Relaxed structures: SrSbS2I

Films of SrSbS2I with (110) faces were cut to different thicknesses. Each has the bulk's composition, and bare surfaces. Indices refer to the conventional cell of the ordered crystal (P21/m). The in-plane lattice was held at the bulk's, and all atoms relaxed.

SrSbS2I (P21/m), relaxed in HSE06:
{"group": "P2_1/m", "cell": {"a": 7.675, "b": 5.259, "c": 8.932, "beta": 105.96}, "sites": [["I", "2e", 0.4313, 0.25, 0.6879], ["S", "2e", 0.0315, 0.25, 0.3453], ["S", "2e", 0.0626, 0.25, 0.9225], ["Sb", "2e", 0.1552, 0.75, 0.9198], ["Sr", "2e", 0.2038, 0.75, 0.4353]]}

SrSbS2I (P21/m), relaxed in r2SCAN:
{"group": "P2_1/m", "cell": {"a": 7.585, "b": 5.282, "c": 8.947, "beta": 105.91}, "sites": [["I", "2e", 0.4302, 0.25, 0.6906], ["S", "2e", 0.033, 0.25, 0.3447], ["S", "2e", 0.0638, 0.25, 0.9215], ["Sb", "2e", 0.1581, 0.75, 0.9203], ["Sr", "2e", 0.2026, 0.75, 0.4348]]}

The (110) surface of SrSbS2I (P21/m), 4.2 Å film, relaxed in HSE06:
10
Lattice="8.9318 -0.0307 0 -2.0777 9.0649 0 0 0 15.7378" pbc="T T F"
S -1.269 6.476 6.458
I 1.798 1.507 6.57
S 3.82 6.363 6.697
Sr 1.342 7.841 7.56
Sb -0.919 4.457 7.865
Sb 5.717 7.182 7.873
Sr 3.456 3.798 8.178
S 0.978 5.276 9.041
I 5.077 1.068 9.168
S 6.067 5.163 9.28

The (110) surface of SrSbS2I (P21/m), 4.2 Å film, relaxed in PBEsol:
10
Lattice="8.7957 0 0 -2.0159 8.7825 0 0 0 15.7378" pbc="T T F"
S -1.167 6.151 6.406
S 3.743 6.131 6.571
I 1.462 1.439 7.044
Sr 1.32 7.558 7.52
Sb 5.641 7.044 7.72
Sb -0.877 4.258 8.018
Sr 3.444 3.744 8.218
I 5.318 1.08 8.694
S 1.021 5.171 9.167
S 5.931 5.151 9.332

The (110) surface of SrSbS2I (P21/m), 4.2 Å film, relaxed in r2SCAN:
10
Lattice="8.9468 -0.0142 0 -2.0648 9.0084 0 0 0 15.7378" pbc="T T F"
S -1.244 6.406 6.441
I 1.736 1.509 6.638
S 3.83 6.33 6.667
Sr 1.345 7.789 7.544
Sb 5.735 7.171 7.835
Sb -0.907 4.409 7.903
Sr 3.483 3.792 8.194
I 5.156 1.062 9.1
S 0.997 5.25 9.071
S 6.072 5.174 9.296

The (110) surface of SrSbS2I (P21/m), 8.4 Å film, relaxed in HSE06:
20
Lattice="8.9318 -0.0307 0 -2.0777 9.0649 0 0 0 19.9444" pbc="T T F"
S -1.167 6.753 6.393
I 5.042 1.48 6.62
S 3.943 6.315 6.581
Sb -1.035 4.596 7.579
Sb 5.706 7.391 7.739
Sr 1.54 7.798 7.699
Sr 3.762 3.896 8.292
S 1.027 5.067 8.722
S 6.271 5.454 9.223
I 1.598 0.842 9.34
I 3.212 7.567 10.604
S 7.47 2.925 10.721
S 3.782 3.342 11.223
Sr 1.048 4.513 11.653
Sr 3.269 0.611 12.245
Sb 8.035 0.988 12.205
Sb 5.844 3.814 12.365
I -0.233 6.929 13.324
S 0.866 2.094 13.364
S 5.976 1.656 13.552

The (110) surface of SrSbS2I (P21/m), 8.4 Å film, relaxed in PBEsol:
20
Lattice="8.7957 0 0 -2.0159 8.7825 0 0 0 19.9444" pbc="T T F"
S -1.167 6.635 6.482
S 3.885 6.177 6.622
I 5.198 1.427 6.842
Sb 7.731 4.452 7.66
Sr 1.491 7.575 7.717
Sb 5.571 7.317 7.861
Sr 3.755 3.828 8.35
S 1.052 4.902 8.732
I 1.53 0.861 9.371
S 6.171 5.367 9.367
S 7.389 2.802 10.577
I 3.234 7.309 10.573
S 3.712 3.268 11.212
Sr 1.008 4.342 11.595
Sb 7.989 0.853 12.084
Sr 3.273 0.595 12.228
Sb 5.829 3.718 12.284
I -0.434 6.743 13.102
S 0.879 1.993 13.323
S 5.931 1.534 13.462

The (110) surface of SrSbS2I (P21/m), 8.4 Å film, relaxed in r2SCAN:
20
Lattice="8.9468 -0.0142 0 -2.0648 9.0084 0 0 0 19.9444" pbc="T T F"
S -1.151 6.765 6.389
S 3.971 6.305 6.575
I 5.14 1.486 6.694
Sb -1.039 4.589 7.567
Sb 5.717 7.413 7.741
Sr 1.551 7.765 7.694
Sr 3.803 3.907 8.323
S 1.045 5.029 8.699
S 6.307 5.478 9.248
I 1.602 0.865 9.333
I 3.231 7.504 10.611
S 7.472 2.877 10.696
S 3.788 3.34 11.245
Sr 1.03 4.462 11.621
Sb 8.062 0.942 12.203
Sr 3.281 0.604 12.25
Sb 5.871 3.78 12.377
I -0.307 6.883 13.25
S 0.861 2.064 13.37
S 5.984 1.604 13.556

The (110) surface of SrSbS2I (P21/m), 12.6 Å film, relaxed in HSE06:
30
Lattice="8.9318 -0.0307 0 -2.0777 9.0649 0 0 0 24.1511" pbc="T T F"
S -1.063 6.749 6.339
I 4.936 1.515 6.492
S 4.012 6.472 6.499
Sb -0.948 4.619 7.608
Sb 5.833 7.487 7.631
Sr 1.581 7.84 7.733
Sr 3.845 4.032 8.111
S 1.118 5.098 8.725
S 6.321 5.566 9.162
I 1.565 0.557 9.548
S 7.661 3.133 10.679
I 3.224 7.481 10.728
S 3.905 3.142 10.898
Sr 1.374 4.566 11.736
Sb 7.956 1.093 12.065
Sb 5.796 4.055 12.086
Sr 3.446 0.613 12.415
S 0.915 2.038 13.253
I -0.482 6.764 13.423
S 6.091 2.016 13.472
I 3.255 4.622 14.603
S 5.353 8.648 14.989
S 3.702 0.082 15.426
Sr 0.975 1.148 16.04
Sr 1.161 6.405 16.418
Sb 5.768 0.561 16.543
Sb 5.841 6.727 16.52
I -0.116 3.664 17.659
S -1.27 7.773 17.652
S 3.806 7.495 17.812

The (110) surface of SrSbS2I (P21/m), 12.6 Å film, relaxed in PBEsol:
30
Lattice="8.7957 0 0 -2.0159 8.7825 0 0 0 24.1511" pbc="T T F"
S -1.092 6.569 6.465
S 3.908 6.322 6.551
I 5.156 1.482 6.779
Sb 5.674 7.399 7.744
Sb -0.999 4.439 7.798
Sr 1.51 7.631 7.755
Sr 3.787 3.955 8.199
S 1.112 4.978 8.834
S 6.16 5.496 9.344
I 1.488 0.663 9.545
S 7.556 3.095 10.672
I 3.255 7.267 10.702
S 3.829 3.064 10.924
Sr 1.349 4.439 11.744
Sb 7.855 1.004 12.037
Sb 5.705 4.034 12.114
Sr 3.415 0.599 12.407
S 0.935 1.974 13.227
I -0.507 6.553 13.449
S 6.004 1.944 13.479
I 3.276 4.375 14.606
S 5.384 8.324 14.807
S 3.652 0.06 15.317
Sr 0.977 1.083 15.952
Sb 5.763 0.599 16.353
Sr 1.238 6.189 16.396
Sb 5.87 6.422 16.407
I -0.392 3.556 17.372
S -1.16 7.498 17.6
S 3.84 7.252 17.686

The (110) surface of SrSbS2I (P21/m), 12.6 Å film, relaxed in r2SCAN:
30
Lattice="8.9468 -0.0142 0 -2.0648 9.0084 0 0 0 24.1511" pbc="T T F"
S -1.057 6.753 6.326
S 4.02 6.459 6.478
I 5.057 1.525 6.567
Sb -0.96 4.613 7.606
Sb 5.829 7.511 7.611
Sr 1.586 7.813 7.719
Sr 3.865 4.037 8.129
S 1.122 5.075 8.721
S 6.333 5.6 9.176
I 1.574 0.616 9.516
S 7.675 3.135 10.667
I 3.25 7.433 10.734
S 3.92 3.141 10.906
Sr 1.375 4.539 11.724
Sb 7.971 1.081 12.052
Sb 5.813 4.063 12.1
Sr 3.463 0.619 12.427
S 0.917 2.018 13.245
I -0.477 6.734 13.417
S 6.11 2.009 13.484
I 3.264 4.542 14.635
S 5.387 8.552 14.975
S 3.715 0.083 15.43
Sr 0.973 1.121 16.022
Sr 1.187 6.353 16.432
Sb 5.798 0.545 16.545
Sb 5.891 6.642 16.54
I -0.22 3.633 17.585
S -1.247 7.708 17.673
S 3.829 7.413 17.825

The (110) surface of SrSbS2I (P21/m), 16.8 Å film, relaxed in HSE06:
40
Lattice="8.9318 -0.0307 0 -2.0777 9.0649 0 0 0 28.3577" pbc="T T F"
S -1.071 6.758 6.29
S 4.005 6.485 6.445
I 4.956 1.547 6.473
Sb -0.95 4.636 7.576
Sb 5.825 7.504 7.575
Sr 1.578 7.863 7.667
Sr 3.826 4.057 8.079
S 1.108 5.14 8.699
S 6.311 5.59 9.115
I 1.57 0.625 9.447
S 7.675 3.151 10.64
I 3.242 7.489 10.666
S 3.907 3.214 10.879
Sr 1.364 4.589 11.712
Sb 5.838 4.107 12.021
Sb 7.98 1.102 12.065
Sr 3.439 0.623 12.29
S 0.949 2.07 13.207
S 6.093 2.067 13.403
I -0.438 6.704 13.443
I 3.192 4.31 14.914
S 5.592 8.917 14.955
S 1.804 8.944 15.151
Sr 1.392 1.326 16.068
Sb 5.783 0.817 16.293
Sb 5.847 6.876 16.337
Sr 1.389 6.426 16.646
S -1.154 7.8 17.479
I -0.488 3.526 17.691
S 4.01 7.833 17.717
I 3.261 1.325 18.911
S 5.375 5.394 19.242
S 1.646 5.875 19.658
Sr -1.073 6.957 20.279
Sr 1.175 3.152 20.691
Sb 5.86 3.48 20.783
Sb 3.703 6.378 20.782
I 8.807 0.372 21.885
S 7.68 4.498 21.913
S 3.824 4.257 22.068

The (110) surface of SrSbS2I (P21/m), 16.8 Å film, relaxed in PBEsol:
40
Lattice="8.7957 0 0 -2.0159 8.7825 0 0 0 28.3577" pbc="T T F"
S 3.886 6.378 6.542
S -1.111 6.611 6.463
I 5.143 1.547 6.781
Sb 5.653 7.454 7.732
Sr 1.489 7.695 7.741
Sb -1.009 4.489 7.813
Sr 3.757 4.016 8.199
S 1.092 5.057 8.853
S 6.138 5.554 9.337
I 1.468 0.755 9.512
S 7.559 3.13 10.685
I 3.26 7.332 10.679
S 3.817 3.177 10.936
Sr 1.326 4.497 11.756
Sb 7.853 1.039 12.126
Sb 5.737 4.131 12.073
Sr 3.388 0.664 12.325
S 0.942 2.051 13.265
S 5.974 2.051 13.46
I -0.501 6.549 13.482
I 3.249 4.14 14.876
S 5.57 8.638 14.898
S 1.806 8.638 15.093
Sr 1.376 1.242 16.033
Sb 5.706 0.868 16.232
Sb 5.806 6.558 16.285
Sr 1.422 6.192 16.602
S -1.068 7.512 17.422
I -0.512 3.357 17.678
S 3.985 7.559 17.673
I 3.296 1.152 18.846
S 5.406 5.135 19.02
S 1.656 5.632 19.505
Sr -1.008 6.673 20.159
Sb 3.757 6.2 20.544
Sr 1.259 2.994 20.617
Sb 5.891 3.235 20.625
I 8.416 0.359 21.577
S 7.658 4.311 21.816
S 3.859 4.078 21.894

The (110) surface of SrSbS2I (P21/m), 16.8 Å film, relaxed in r2SCAN:
40
Lattice="8.9468 -0.0142 0 -2.0648 9.0084 0 0 0 28.3577" pbc="T T F"
S -1.069 6.779 6.272
S 4.007 6.486 6.421
I 5.071 1.569 6.537
Sb -0.967 4.645 7.565
Sb 5.814 7.542 7.551
Sr 1.576 7.852 7.65
Sr 3.842 4.073 8.091
S 1.108 5.129 8.685
S 6.319 5.636 9.123
I 1.572 0.701 9.415
S 7.68 3.165 10.628
I 3.262 7.465 10.663
S 3.912 3.234 10.885
Sr 1.351 4.579 11.683
Sb 5.849 4.137 12.026
Sb 7.99 1.107 12.067
Sr 3.443 0.647 12.295
S 0.943 2.077 13.214
S 6.097 2.084 13.411
I -0.445 6.704 13.406
S 5.628 8.858 14.947
I 3.223 4.252 14.952
S 1.835 8.879 15.143
Sr 1.4 1.3 16.063
Sb 5.799 0.826 16.291
Sb 5.876 6.804 16.332
Sr 1.427 6.377 16.675
S -1.134 7.721 17.473
I -0.484 3.491 17.694
S 4.045 7.777 17.73
I 3.27 1.246 18.943
S 5.406 5.305 19.235
S 1.67 5.826 19.673
Sr -1.064 6.883 20.267
Sr 1.202 3.103 20.707
Sb 5.911 3.399 20.807
Sb 3.745 6.311 20.792
I 8.718 0.364 21.821
S 7.717 4.456 21.937
S 3.847 4.177 22.085
